Relaxed structures: La2Sc2Sb2P

Films of La2Sc2Sb2P with (100) faces were cut to different thicknesses. Each has the bulk's composition, and bare surfaces. Indices refer to the conventional cell of the ordered crystal (I4/mmm). The in-plane lattice was held at the bulk's, and all atoms relaxed.

La2Sc2Sb2P (I4/mmm), relaxed in PBEsol:
{"group": "I4/mmm", "cell": {"a": 4.787, "c": 16.405}, "sites": [["La", "4e", 0, 0, 0.1708], ["P", "2a", 0, 0, 0], ["Sb", "4e", 0, 0, 0.3723], ["Sc", "4c", 0, 0.5, 0]]}

The (100) surface of La2Sc2Sb2P (I4/mmm), 4.8 Å film, relaxed in r2SCAN:
14
Lattice="16.6405 0 0 0 4.8464 0 0 0 15.3936" pbc="T T F"
P 8.32 2.423 5.878
Sc 8.32 0 6.562
La 5.493 2.423 6.629
La 11.147 2.423 6.629
Sc 0 0 6.787
Sb 2.101 2.423 6.806
Sb 14.539 2.423 6.806
Sb 6.219 0 8.588
Sb 10.422 0 8.588
Sc 8.32 2.423 8.607
La 2.827 0 8.764
La 13.814 0 8.764
Sc 0 2.423 8.831
P 0 0 9.515

The (100) surface of La2Sc2Sb2P (I4/mmm), 4.8 Å film, relaxed in PBEsol:
14
Lattice="16.4047 0 0 0 4.787 0 0 0 15.3936" pbc="T T F"
P 8.202 2.393 5.893
Sc 8.202 0 6.566
La 5.407 2.393 6.642
La 10.998 2.393 6.642
Sc 0 0 6.795
Sb 2.066 2.393 6.815
Sb 14.339 2.393 6.815
Sb 6.136 0 8.579
Sb 10.268 0 8.579
Sc 8.202 2.393 8.598
La 2.796 0 8.751
La 13.609 0 8.751
Sc 0 2.393 8.827
P 0 0 9.5

The (100) surface of La2Sc2Sb2P (I4/mmm), 7.2 Å film, relaxed in r2SCAN:
21
Lattice="16.6405 0 0 0 4.8464 0 0 0 17.7872" pbc="T T F"
P 8.32 2.423 6.145
Sc 0 0 6.445
Sb 2.074 2.423 6.606
Sb 14.567 2.423 6.606
Sc 8.32 0 6.717
La 5.443 2.423 6.793
La 11.197 2.423 6.793
P 0 0 8.894
La 2.854 0 8.894
Sb 6.223 0 8.894
Sb 10.417 0 8.894
La 13.787 0 8.894
Sc 0 2.423 8.894
Sc 8.32 2.423 8.894
La 5.443 2.423 10.994
La 11.197 2.423 10.994
Sc 8.32 0 11.071
Sb 2.074 2.423 11.181
Sb 14.567 2.423 11.181
Sc 0 0 11.342
P 8.32 2.423 11.642

The (100) surface of La2Sc2Sb2P (I4/mmm), 7.2 Å film, relaxed in PBEsol:
21
Lattice="16.4047 0 0 0 4.787 0 0 0 17.7872" pbc="T T F"
P 8.202 2.393 6.166
Sc 0 0 6.463
Sb 2.045 2.393 6.645
Sb 14.36 2.393 6.645
Sc 8.202 0 6.742
La 5.365 2.393 6.826
La 11.04 2.393 6.826
P 0 0 8.894
La 2.819 0 8.894
Sb 6.139 0 8.894
Sb 10.266 0 8.894
La 13.586 0 8.894
Sc 0 2.393 8.894
Sc 8.202 2.393 8.894
Sc 8.202 0 11.045
La 5.365 2.393 10.962
La 11.04 2.393 10.962
Sb 2.045 2.393 11.143
Sb 14.36 2.393 11.143
Sc 0 0 11.324
P 8.202 2.393 11.621

The (100) surface of La2Sc2Sb2P (I4/mmm), 9.6 Å film, relaxed in r2SCAN:
28
Lattice="16.6405 0 0 0 4.8464 0 0 0 20.1807" pbc="T T F"
P 8.32 2.423 6.077
Sc 0 0 6.461
Sb 2.104 2.423 6.647
Sb 14.536 2.423 6.647
Sc 8.32 0 6.721
La 5.446 2.423 6.77
La 11.194 2.423 6.77
Sb 6.209 0 8.845
Sb 10.432 0 8.845
Sc 0 2.423 8.827
Sc 8.32 2.423 8.805
P 0 0 8.902
La 2.842 0 8.9
La 13.799 0 8.9
Sb 2.111 2.423 11.336
La 5.478 2.423 11.281
P 8.32 2.423 11.279
La 11.162 2.423 11.281
Sb 14.529 2.423 11.336
Sc 0 0 11.376
Sc 8.32 0 11.354
La 2.874 0 13.411
La 13.767 0 13.411
Sb 6.216 0 13.533
Sb 10.425 0 13.533
Sc 0 2.423 13.46
Sc 8.32 2.423 13.719
P 0 0 14.104

The (100) surface of La2Sc2Sb2P (I4/mmm), 9.6 Å film, relaxed in PBEsol:
28
Lattice="16.4047 0 0 0 4.787 0 0 0 20.1807" pbc="T T F"
P 8.202 2.393 6.128
Sc 0 0 6.477
Sb 2.069 2.393 6.699
Sb 14.335 2.393 6.699
Sc 8.202 0 6.777
La 5.365 2.393 6.842
La 11.04 2.393 6.842
Sc 8.202 2.393 8.83
P 0 0 8.901
La 2.804 0 8.917
Sb 6.128 0 8.893
Sb 10.277 0 8.893
La 13.601 0 8.917
Sc 0 2.393 8.863
Sc 8.202 0 11.317
Sb 2.074 2.393 11.288
La 5.399 2.393 11.263
P 8.202 2.393 11.28
La 11.006 2.393 11.263
Sb 14.33 2.393 11.288
Sc 0 0 11.351
La 2.837 0 13.339
La 13.567 0 13.339
Sc 0 2.393 13.404
Sb 6.133 0 13.481
Sb 10.272 0 13.481
Sc 8.202 2.393 13.703
P 0 0 14.053

The (100) surface of La2Sc2Sb2P (I4/mmm), 12.0 Å film, relaxed in r2SCAN:
35
Lattice="16.6405 0 0 0 4.8464 0 0 0 22.5743" pbc="T T F"
P 8.32 2.423 6.104
Sc 0 0 6.407
Sb 2.093 2.423 6.637
Sb 14.548 2.423 6.637
Sc 8.32 0 6.759
La 5.448 2.423 6.807
La 11.193 2.423 6.807
P 0 0 8.826
Sc 8.32 2.423 8.82
La 2.855 0 8.893
Sb 6.205 0 8.89
Sb 10.436 0 8.89
La 13.785 0 8.893
Sc 0 2.423 8.889
Sc 0 0 11.287
Sc 8.32 0 11.287
Sb 2.127 2.423 11.287
La 5.496 2.423 11.287
P 8.32 2.423 11.287
La 11.145 2.423 11.287
Sb 14.514 2.423 11.287
P 0 0 13.749
La 2.855 0 13.681
Sb 6.205 0 13.684
Sb 10.436 0 13.684
La 13.785 0 13.681
Sc 0 2.423 13.685
Sc 8.32 2.423 13.754
Sc 8.32 0 15.815
La 5.448 2.423 15.767
La 11.193 2.423 15.767
Sb 2.093 2.423 15.938
Sb 14.548 2.423 15.938
Sc 0 0 16.167
P 8.32 2.423 16.47

The (100) surface of La2Sc2Sb2P (I4/mmm), 12.0 Å film, relaxed in PBEsol:
35
Lattice="16.4047 0 0 0 4.787 0 0 0 22.5743" pbc="T T F"
P 8.202 2.393 6.155
Sc 0 0 6.446
Sb 2.056 2.393 6.715
Sb 14.348 2.393 6.715
Sc 8.202 0 6.823
La 5.363 2.393 6.889
La 11.041 2.393 6.889
P 0 0 8.846
Sc 8.202 2.393 8.843
La 2.814 0 8.935
Sb 6.124 0 8.947
Sb 10.28 0 8.947
La 13.59 0 8.935
Sc 0 2.393 8.955
Sc 0 0 11.287
Sc 8.202 0 11.287
Sb 2.091 2.393 11.287
La 5.412 2.393 11.287
P 8.202 2.393 11.287
La 10.992 2.393 11.287
Sb 14.314 2.393 11.287
La 2.814 0 13.639
Sb 6.124 0 13.628
Sb 10.28 0 13.628
La 13.59 0 13.639
Sc 0 2.393 13.619
P 0 0 13.728
Sc 8.202 2.393 13.731
La 5.363 2.393 15.685
La 11.041 2.393 15.685
Sc 8.202 0 15.751
Sb 2.056 2.393 15.859
Sb 14.348 2.393 15.859
Sc 0 0 16.128
P 8.202 2.393 16.42
